Relaxed structures: MgZnO2

One point defect at a time was put into MgZnO2: Mg-on-Zn antisite (site 2 of 2); Mg interstitial; Li interstitial. The perfect cell has 32 atoms. Its lattice was held, and the atoms relaxed.

A neutral Mg-on-Zn antisite (site 2 of 2) in MgZnO2 (P3m1), 32-atom cell, relaxed in PBE (VASP):
{"group": "P3m1", "cell": {"a": 6.595, "c": 10.436}, "sites": [["Mg", "1a", 0, 0, 0.2551], ["Mg", "1a", 0, 0, 0.7561], ["Mg", "1b", "1/3", "2/3", 0.5026], ["Mg", "3d", 0.0002, 0.5001, 0.254], ["Mg", "3d", 0.3343, 0.1672, 0.5027], ["O", "1a", 0, 0, 0.4469], ["O", "1a", 0, 0, 0.9472], ["O", "1b", "1/3", "2/3", 0.2006], ["O", "1b", "1/3", "2/3", 0.6946], ["O", "3d", 0.0001, 0.5, 0.4454], ["O", "3d", 0.33, 0.165, 0.6946], ["O", "3d", 0.333, 0.1665, 0.2013], ["O", "3d", 0.5002, 0.0004, 0.9484], ["Zn", "1b", "1/3", "2/3", 0.0072], ["Zn", "3d", 0.3325, 0.1663, 0.0083], ["Zn", "3d", 0.501, 0.002, 0.7541]]}

A neutral Mg interstitial in MgZnO2 (P3m1), 32-atom cell, relaxed in PBE (VASP):
33
Lattice="6.5951 0 0 -3.2975 5.7115 0 0 0 10.4359" pbc="T T T"
O 4.969 0.939 0.248
Zn 3.286 1.91 0.155
Zn 0.077 2.059 0.286
Zn 1.553 4.615 0.286
O -1.69 4.783 2.003
O 3.24 1.937 2.24
O 0.018 1.967 2.282
O 1.603 4.713 2.282
Mg 4.921 0.966 2.486
Mg 1.633 0.93 2.634
Mg 3.308 3.832 2.634
Mg -0.101 3.866 2.67
O 1.606 0.921 4.59
O -0.1 3.865 4.593
O 3.303 3.86 4.59
O 4.894 0.982 4.755
Mg 0.016 1.97 5.013
Mg 3.181 1.971 5.038
Mg 1.6 4.712 5.013
Mg -1.691 4.784 5.265
Mg 4.875 0.993 6.959
O -0.011 1.986 7.009
O 1.572 4.728 7.009
O 3.201 1.959 7.075
O -1.655 4.763 7.237
Zn 1.609 1.008 7.769
Zn 0 3.807 7.798
Zn 3.229 3.814 7.769
Zn 6.085 0.295 9.057
O 1.654 1.026 9.921
O -0.032 3.826 9.867
O 3.236 3.766 9.921
Zn -1.686 4.781 10.432

A neutral Li interstitial in MgZnO2 (P3m1), 32-atom cell, relaxed in PBE (VASP):
{"group": "P3m1", "cell": {"a": 6.595, "c": 10.436}, "sites": [["Li", "1c", "2/3", "1/3", 0.8821], ["Mg", "1a", 0, 0, 0.2618], ["Mg", "1b", "1/3", "2/3", 0.4931], ["Mg", "3d", 0.0009, 0.5004, 0.2536], ["Mg", "3d", 0.335, 0.1675, 0.5019], ["O", "1a", 0, 0, 0.4503], ["O", "1a", 0, 0, 0.9452], ["O", "1b", "1/3", "2/3", 0.1971], ["O", "1b", "1/3", "2/3", 0.6826], ["O", "3d", 0.3307, 0.1653, 0.2061], ["O", "3d", 0.3376, 0.1688, 0.6941], ["O", "3d", 0.5004, 0.0008, 0.4436], ["O", "3d", 0.5067, 0.0133, 0.9452], ["Zn", "1a", 0, 0, 0.7519], ["Zn", "1b", "1/3", "2/3", 0.0023], ["Zn", "3d", 0.0133, 0.5067, 0.746], ["Zn", "3d", 0.3166, 0.1583, 0.0169]]}
